Relaxed structures: Ti3Se4

In Ti3Se4, one Se atom in 16 (4-fold site) was replaced by Cl, Br or I. All runs used one cell of 28 atoms, in which the atoms and the lattice relaxed.

Ti3Se4 (P63/m), relaxed in r2SCAN:
{"group": "P6_3/m", "cell": {"a": 9.891, "c": 3.581}, "sites": [["Se", "2c", "1/3", "2/3", 0.25], ["Se", "6h", 0.0486, 0.6964, 0.75], ["Ti", "6h", 0.1318, 0.4892, 0.75]]}

Cl substituting for Se (4-fold site) in Ti3Se4 (P63/m), 1 in 16, relaxed in r2SCAN:
28
Lattice="0 0 7.1619 9.8505 0.0059 0 4.9304 8.5773 0" pbc="T T T"
Se 6.66 0.409 0.895
Ti 4.225 1.1 0.895
Cl 1.972 2.711 0.895
Ti 6.797 3.064 0.895
Ti 3.824 4.379 0.895
Se 6.179 5.554 0.895
Se 9.87 5.701 0.895
Se 4.914 2.847 2.675
Se 8.603 3.023 2.69
Ti 7.988 5.513 2.687
Se 12.814 5.976 2.687
Ti 10.612 7.45 2.681
Se 8.152 8.163 2.673
Ti 10.948 4.234 2.767
Se 6.626 0.416 4.476
Ti 4.165 1.13 4.476
Se 1.961 2.573 4.476
Ti 6.782 3.055 4.476
Ti 3.798 4.365 4.476
Se 6.174 5.541 4.476
Se 9.839 5.755 4.476
Ti 10.948 4.234 6.186
Se 4.914 2.847 6.277
Se 8.603 3.023 6.262
Ti 7.988 5.513 6.265
Se 12.814 5.976 6.265
Ti 10.612 7.45 6.271
Se 8.152 8.163 6.28

Cl substituting for Se (4-fold site) in Ti3Se4 (P63/m), 1 in 16, relaxed in PBEsol:
28
Lattice="0 0 6.9815 9.752 0.008 0 4.883 8.4925 0" pbc="T T T"
Se 6.61 0.441 0.873
Ti 4.174 1.081 0.873
Cl 1.979 2.62 0.873
Ti 6.742 3.058 0.873
Ti 3.732 4.33 0.873
Se 6.067 5.509 0.873
Se 9.763 5.662 0.873
Se 4.869 2.824 2.613
Se 8.564 2.983 2.616
Ti 10.886 4.179 2.637
Ti 7.894 5.435 2.615
Se 12.677 5.969 2.618
Ti 10.494 7.399 2.618
Se 8.037 8.052 2.607
Se 6.59 0.447 4.363
Ti 4.132 1.096 4.363
Se 1.947 2.52 4.363
Ti 6.738 3.055 4.363
Ti 3.74 4.328 4.363
Se 6.074 5.505 4.363
Se 9.757 5.674 4.363
Se 4.869 2.824 6.114
Se 8.564 2.983 6.111
Ti 10.886 4.179 6.09
Ti 7.894 5.435 6.112
Se 12.677 5.969 6.109
Ti 10.494 7.399 6.109
Se 8.037 8.052 6.119

Br substituting for Se (4-fold site) in Ti3Se4 (P63/m), 1 in 16, relaxed in r2SCAN:
28
Lattice="0 0 7.181 9.8795 -0.023 0 4.9198 8.5741 0" pbc="T T T"
Se 6.7 0.396 0.898
Ti 4.263 1.076 0.898
Br 1.892 2.583 0.898
Ti 6.809 3.059 0.898
Ti 3.835 4.372 0.898
Se 6.188 5.549 0.898
Se 9.893 5.666 0.898
Se 4.922 2.841 2.68
Se 8.601 3.017 2.709
Ti 7.995 5.504 2.694
Se 12.837 5.94 2.694
Ti 10.637 7.432 2.683
Se 8.179 8.144 2.68
Ti 10.946 4.223 2.83
Se 6.644 0.406 4.488
Ti 4.184 1.126 4.488
Se 1.964 2.566 4.488
Ti 6.777 3.05 4.488
Ti 3.794 4.362 4.488
Se 6.178 5.538 4.488
Se 9.838 5.764 4.488
Ti 10.946 4.223 6.146
Se 4.922 2.841 6.296
Se 8.601 3.017 6.268
Ti 7.995 5.504 6.282
Se 12.837 5.94 6.283
Ti 10.637 7.432 6.293
Se 8.179 8.144 6.296

Br substituting for Se (4-fold site) in Ti3Se4 (P63/m), 1 in 16, relaxed in PBEsol:
28
Lattice="0 0 7.002 9.7745 -0.0253 0 4.8654 8.4922 0" pbc="T T T"
Se 6.652 0.424 0.875
Ti 4.219 1.052 0.875
Br 1.886 2.496 0.875
Ti 6.746 3.049 0.875
Ti 3.731 4.322 0.875
Se 6.067 5.5 0.875
Se 9.778 5.629 0.875
Se 4.869 2.815 2.617
Se 8.553 2.977 2.636
Ti 7.894 5.427 2.619
Se 12.691 5.931 2.626
Ti 10.511 7.381 2.618
Se 8.056 8.035 2.615
Ti 10.875 4.169 2.701
Se 6.604 0.434 4.376
Ti 4.149 1.088 4.376
Se 1.947 2.517 4.376
Ti 6.725 3.049 4.376
Ti 3.734 4.324 4.376
Se 6.075 5.5 4.376
Se 9.747 5.683 4.376
Se 4.869 2.815 6.136
Se 8.553 2.977 6.116
Ti 10.875 4.169 6.051
Ti 7.894 5.427 6.134
Se 12.691 5.931 6.127
Ti 10.511 7.381 6.134
Se 8.056 8.035 6.137

I substituting for Se (4-fold site) in Ti3Se4 (P63/m), 1 in 16, relaxed in r2SCAN:
28
Lattice="0 0 7.2057 9.9186 -0.078 0 4.8917 8.5694 0" pbc="T T T"
Se 6.754 0.368 0.901
Ti 4.317 1.038 0.901
I 1.766 2.399 0.901
Ti 6.811 3.041 0.901
Ti 3.816 4.353 0.901
Se 6.188 5.53 0.901
Se 9.91 5.624 0.901
Se 4.922 2.829 2.686
Se 8.588 3.005 2.731
Ti 7.997 5.485 2.702
Se 12.862 5.879 2.701
Ti 10.663 7.394 2.689
Se 8.21 8.108 2.695
Ti 10.95 4.19 2.876
Se 6.668 0.387 4.504
Ti 4.209 1.117 4.504
Se 1.959 2.567 4.504
Ti 6.761 3.039 4.504
Ti 3.785 4.359 4.504
Se 6.178 5.529 4.504
Se 9.842 5.747 4.504
Ti 10.95 4.19 6.131
Se 4.922 2.829 6.321
Se 8.588 3.005 6.276
Ti 7.997 5.485 6.305
Se 12.862 5.879 6.306
Ti 10.663 7.394 6.318
Se 8.21 8.108 6.312

I substituting for Se (4-fold site) in Ti3Se4 (P63/m), 1 in 16, relaxed in PBEsol:
28
Lattice="0 0 7.0271 9.8092 -0.0742 0 4.8404 8.4905 0" pbc="T T T"
Se 6.707 0.401 0.878
Ti 4.274 1.016 0.878
I 1.76 2.325 0.878
Ti 6.75 3.035 0.878
Ti 3.72 4.306 0.878
Se 6.067 5.484 0.878
Se 9.797 5.589 0.878
Se 4.867 2.805 2.622
Ti 7.897 5.413 2.625
Se 12.714 5.876 2.633
Ti 10.536 7.351 2.621
Se 8.085 8.006 2.629
Se 8.54 2.967 2.66
Ti 10.871 4.145 2.76
Se 6.624 0.418 4.392
Ti 4.171 1.079 4.392
Se 1.947 2.517 4.392
Ti 6.709 3.041 4.392
Ti 3.727 4.321 4.392
Se 6.076 5.493 4.392
Se 9.745 5.679 4.392
Ti 10.871 4.145 6.024
Se 8.54 2.967 6.124
Se 4.867 2.805 6.162
Ti 7.897 5.413 6.159
Se 12.714 5.876 6.15
Ti 10.536 7.351 6.163
Se 8.085 8.006 6.155
